Relaxed structures: Cs4AuHCl2

In Cs4AuHCl2, one Cl atom in 8 (site 1 of 2) was replaced by O, S or Se. All runs used one cell of 32 atoms, in which the atoms and the lattice relaxed.

Cs4AuHCl2 (P2/m), relaxed in r2SCAN:
{"group": "P2/m", "cell": {"a": 8.553, "b": 4.919, "c": 8.562, "beta": 109.3}, "sites": [["Au", "1a", 0, 0, 0], ["Cl", "1f", 0, 0.5, 0.5], ["Cl", "1g", 0.5, 0, 0.5], ["Cs", "2m", 0.2633, 0, 0.7566], ["Cs", "2n", 0.2632, 0.5, 0.2516], ["H", "1e", 0.5, 0.5, 0]]}

Cs4AuHCl2 (P2/m), relaxed in PBEsol:
{"group": "P2/m", "cell": {"a": 8.4, "b": 4.827, "c": 8.412, "beta": 109.26}, "sites": [["Au", "1a", 0, 0, 0], ["Cl", "1f", 0, 0.5, 0.5], ["Cl", "1g", 0.5, 0, 0.5], ["Cs", "2m", 0.2631, 0, 0.7574], ["Cs", "2n", 0.2623, 0.5, 0.2505], ["H", "1e", 0.5, 0.5, 0]]}

O substituting for Cl (site 1 of 2) in Cs4AuHCl2 (P2/m), 1 in 8, spin-polarized, relaxed in r2SCAN:
{"group": "C2/m", "cell": {"a": 17.008, "b": 19.486, "c": 9.852, "beta": 125.02}, "sites": [["Au", "8j", 0.2491, 0.1234, 0.0036], ["Cl", "2c", 0, 0, 0.5], ["Cl", "4h", 0, 0.2496, 0.5], ["Cl", "8j", 0.2473, 0.3761, 0.5017], ["Cs", "4i", 0.2038, 0.5, 0.6972], ["Cs", "4i", 0.2478, 0.5, 0.2555], ["Cs", "8j", 0.0018, 0.3762, 0.2447], ["Cs", "8j", 0.005, 0.1215, 0.2364], ["Cs", "8j", 0.2434, 0.2521, 0.2505], ["H", "2a", 0, 0, 0], ["H", "2b", 0, 0.5, 0], ["H", "4g", 0, 0.2545, 0], ["O", "2d", 0, 0.5, 0.5]]}

O substituting for Cl (site 1 of 2) in Cs4AuHCl2 (P2/m), 1 in 8, spin-polarized, relaxed in PBEsol:
{"group": "C2/m", "cell": {"a": 16.653, "b": 19.157, "c": 9.664, "beta": 124.89}, "sites": [["Au", "8j", 0.2482, 0.1228, 0.0026], ["Cl", "2c", 0, 0, 0.5], ["Cl", "4h", 0, 0.2499, 0.5], ["Cl", "8j", 0.2473, 0.3755, 0.5012], ["Cs", "4i", 0.1981, 0.5, 0.6926], ["Cs", "4i", 0.2465, 0.5, 0.2541], ["Cs", "8j", 0.0008, 0.3825, 0.2558], ["Cs", "8j", 0.0051, 0.1241, 0.2409], ["Cs", "8j", 0.2409, 0.252, 0.2463], ["H", "2a", 0, 0, 0], ["H", "2b", 0, 0.5, 0], ["H", "4g", 0, 0.2492, 0], ["O", "2d", 0, 0.5, 0.5]]}

O substituting for Cl (site 1 of 2) in Cs4AuHCl2 (P2/m), 1 in 8, spin-polarized, relaxed in HSE06:
{"group": "C2/m", "cell": {"a": 17.19, "b": 19.681, "c": 9.946, "beta": 125.04}, "sites": [["Au", "8j", 0.2497, 0.1234, 0.0036], ["Cl", "2c", 0, 0, 0.5], ["Cl", "4h", 0, 0.2499, 0.5], ["Cl", "8j", 0.2468, 0.3761, 0.5005], ["Cs", "4i", 0.203, 0.5, 0.694], ["Cs", "4i", 0.248, 0.5, 0.2576], ["Cs", "8j", 0.0025, 0.3739, 0.2422], ["Cs", "8j", 0.0059, 0.1203, 0.2368], ["Cs", "8j", 0.2454, 0.2517, 0.2543], ["H", "2a", 0, 0, 0], ["H", "2b", 0, 0.5, 0], ["H", "4g", 0, 0.2539, 0], ["O", "2d", 0, 0.5, 0.5]]}

S substituting for Cl (site 1 of 2) in Cs4AuHCl2 (P2/m), 1 in 8, spin-polarized, relaxed in r2SCAN:
{"group": "C2/m", "cell": {"a": 17.042, "b": 19.77, "c": 9.887, "beta": 124.97}, "sites": [["Au", "8j", 0.2478, 0.1237, 0.9984], ["Cl", "2b", 0, 0.5, 0], ["Cl", "4g", 0, 0.252, 0], ["Cl", "8j", 0.2472, 0.3738, 0.496], ["Cs", "4i", 0.2424, 0, 0.7336], ["Cs", "4i", 0.2435, 0.5, 0.7325], ["Cs", "8j", 0.0016, 0.3754, 0.26], ["Cs", "8j", 0.0058, 0.1272, 0.2663], ["Cs", "8j", 0.2453, 0.2504, 0.7395], ["H", "2c", 0, 0, 0.5], ["H", "2d", 0, 0.5, 0.5], ["H", "4h", 0, 0.2515, 0.5], ["S", "2a", 0, 0, 0]]}

S substituting for Cl (site 1 of 2) in Cs4AuHCl2 (P2/m), 1 in 8, spin-polarized, relaxed in PBEsol:
{"group": "C2/m", "cell": {"a": 16.782, "b": 19.377, "c": 9.721, "beta": 125.15}, "sites": [["Au", "8j", 0.2488, 0.1254, 0.9976], ["Cl", "2c", 0, 0, 0.5], ["Cl", "4h", 0, 0.2476, 0.5], ["Cl", "8j", 0.2485, 0.1257, 0.5], ["Cs", "4i", 0.2413, 0.5, 0.248], ["Cs", "4i", 0.2471, 0.5, 0.7409], ["Cs", "8j", 0.0027, 0.3774, 0.2497], ["Cs", "8j", 0.0029, 0.1242, 0.2459], ["Cs", "8j", 0.2464, 0.2495, 0.2529], ["H", "2a", 0, 0, 0], ["H", "2b", 0, 0.5, 0], ["H", "4g", 0, 0.2487, 0], ["S", "2d", 0, 0.5, 0.5]]}

S substituting for Cl (site 1 of 2) in Cs4AuHCl2 (P2/m), 1 in 8, spin-polarized, relaxed in HSE06:
{"group": "C2/m", "cell": {"a": 17.16, "b": 19.96, "c": 9.987, "beta": 124.81}, "sites": [["Au", "8j", 0.2471, 0.1235, 0.9989], ["Cl", "2b", 0, 0.5, 0], ["Cl", "4g", 0, 0.252, 0], ["Cl", "8j", 0.2472, 0.3738, 0.4956], ["Cs", "4i", 0.2394, 0.5, 0.7248], ["Cs", "4i", 0.242, 0, 0.7324], ["Cs", "8j", 0.0022, 0.3754, 0.2597], ["Cs", "8j", 0.0072, 0.1281, 0.2674], ["Cs", "8j", 0.245, 0.2502, 0.7375], ["H", "2c", 0, 0, 0.5], ["H", "2d", 0, 0.5, 0.5], ["H", "4h", 0, 0.2512, 0.5], ["S", "2a", 0, 0, 0]]}

Se substituting for Cl (site 1 of 2) in Cs4AuHCl2 (P2/m), 1 in 8, spin-polarized, relaxed in r2SCAN:
{"group": "C2/m", "cell": {"a": 17.038, "b": 19.817, "c": 9.891, "beta": 124.83}, "sites": [["Au", "8j", 0.2469, 0.1233, 0.9974], ["Cl", "2b", 0, 0.5, 0], ["Cl", "4g", 0, 0.2528, 0], ["Cl", "8j", 0.2464, 0.3733, 0.4942], ["Cs", "4i", 0.237, 0.5, 0.7248], ["Cs", "4i", 0.2415, 0, 0.7322], ["Cs", "8j", 0.0009, 0.3758, 0.2586], ["Cs", "8j", 0.0067, 0.1305, 0.2714], ["Cs", "8j", 0.2466, 0.2509, 0.7414], ["H", "2c", 0, 0, 0.5], ["H", "2d", 0, 0.5, 0.5], ["H", "4h", 0, 0.2529, 0.5], ["Se", "2a", 0, 0, 0]]}

Se substituting for Cl (site 1 of 2) in Cs4AuHCl2 (P2/m), 1 in 8, spin-polarized, relaxed in PBEsol:
{"group": "C2/m", "cell": {"a": 16.827, "b": 19.42, "c": 9.723, "beta": 125.23}, "sites": [["Au", "8j", 0.2493, 0.1253, 0.9978], ["Cl", "2c", 0, 0, 0.5], ["Cl", "4h", 0, 0.2471, 0.5], ["Cl", "8j", 0.2479, 0.126, 0.5002], ["Cs", "4i", 0.2404, 0.5, 0.2472], ["Cs", "4i", 0.2441, 0, 0.2513], ["Cs", "8j", 0.0025, 0.124, 0.246], ["Cs", "8j", 0.0034, 0.3734, 0.2437], ["Cs", "8j", 0.2479, 0.249, 0.2539], ["H", "2a", 0, 0, 0], ["H", "2b", 0, 0.5, 0], ["H", "4g", 0, 0.2495, 0], ["Se", "2d", 0, 0.5, 0.5]]}

Se substituting for Cl (site 1 of 2) in Cs4AuHCl2 (P2/m), 1 in 8, spin-polarized, relaxed in HSE06:
{"group": "C2/m", "cell": {"a": 17.165, "b": 19.994, "c": 10.003, "beta": 124.71}, "sites": [["Au", "8j", 0.2464, 0.1232, 0.9981], ["Cl", "2b", 0, 0.5, 0], ["Cl", "4g", 0, 0.2529, 0], ["Cl", "8j", 0.2463, 0.3734, 0.4938], ["Cs", "4i", 0.2349, 0.5, 0.7189], ["Cs", "4i", 0.2406, 0, 0.7308], ["Cs", "8j", 0.0017, 0.3757, 0.2582], ["Cs", "8j", 0.0079, 0.1307, 0.2722], ["Cs", "8j", 0.2469, 0.2508, 0.7397], ["H", "2c", 0, 0, 0.5], ["H", "2d", 0, 0.5, 0.5], ["H", "4h", 0, 0.252, 0.5], ["Se", "2a", 0, 0, 0]]}
